Ca3Ga3Sn2VO14 (P321)

Ca3Ga3Sn2VO14 was modelled from Ca3Al3Si2NbO14 (P321) by replacing Si by Sn, then replacing Nb by V, then replacing Al by Ga.

Method
r2SCAN: meta-GGA DFT (VASP), gave the structure
HSE06: hybrid DFT (VASP), at the r2SCAN geometry
PBEsol: plane-wave DFT (VASP), relaxed for itself

Computing times, on virtual CPUs of a shared Intel Xeon server
Method | k-points | One run
r2SCAN (VASP) | 3×3×4 | not given
PBEsol (VASP) | 3×3×4 | not given
HSE06 (VASP) | 2×2×2 | not given
DD-r2SCANH (VASP) | 2×2×2 | not given
PBEsol+DMFT (w2dynamics) | 6×6×6 | 16 min on 8 CPUs
One run is the wall time to compute the 23-atom cell from scratch, at fixed geometry with those k-points, plus any analysis of its bands, orbitals and charges, which differs between methods. One run of DD-r2SCANH (VASP) leaves out the run for its permittivity. DMFT's k-points and times are for primitive cells, which can have fewer atoms, and one run covers its bands and all the iterations of its loop.

A machine-learned potential finds that this structure, once disturbed, distorts and gains at least 11 meV per atom. Optical values are for the mean permittivity over polarisations, from direct transitions, broadened by 0.1 eV or more, and lack excitons, local fields and phonons. They have a k-mesh of their own (4×4×6), which can leave them a few per cent off. For HSE06 they come from the transitions of r2SCAN, all moved by the difference between the direct gaps, which can jump by a few tenths of an eV where that gap changes its k-point or its bands. The onset of absorption is not the band gap. In tests on known crystals, it was typically 23% too low in PBEsol and 8% too low in r2SCAN, but 9% too high with the hybrid HSE06. In tests on transparent crystals, the index at 589 nm was typically 11% too high in PBEsol and 6% too high in r2SCAN, and 3 or 4% off with the hybrid HSE06.

Structure
data_Ca3Ga3Sn2VO14
_symmetry_space_group_name_H-M 'P321'
_symmetry_Int_Tables_number 150
_cell_length_a 8.251
_cell_length_b 8.251
_cell_length_c 5.053
_cell_angle_alpha 90
_cell_angle_beta 90
_cell_angle_gamma 120
loop_
_atom_site_label
_atom_site_fract_x
_atom_site_fract_y
_atom_site_fract_z
O1 0.6667 0.3333 0.1531
O2 0.2054 0.0639 0.2317
O3 0.3159 0.4466 0.2933
Ga1 0 0.7693 0.5
Sn1 0.3333 0.6667 0.4674
Ca1 0 0.4181 0
V1 0 0 0

Stability
At 0 K, the machine-learned potential PET-OMAD-S+D3(BJ) finds it unstable against strain.

Properties
Band gap (eV): r2SCAN gives 2.07, HSE06 gives 3.21, PBEsol gives 1.69
Formation energy (eV/atom): r2SCAN gives −2.345, PBEsol gives −2.202
Volume per atom (Å³): r2SCAN gives 12.95, PBEsol gives 12.80
Onset of strong absorption (10 per μm), in eV: r2SCAN gives 2.59, HSE06 gives 3.65, PBEsol gives 2.36
Reflectance at 589 nm (%): r2SCAN gives 17.0, HSE06 gives 11.8, PBEsol gives 20.8

In r2SCAN the gap is direct; the valence edge is mainly O p; the conduction edge is mainly V d. Dynamical mean-field theory (PBEsol+DMFT in w2dynamics; U = 5.8 eV and J = 0.64 eV on V d; a static U of 8 eV on O p) describes the paramagnet at 600 K. Such results depend on U and J, and a gap is typically 0.6 eV off. The paramagnet is an insulator, whose states are 1% V d just below the gap and 77% just above. It has a gap of about 2.3 eV and no large unscreened d moment.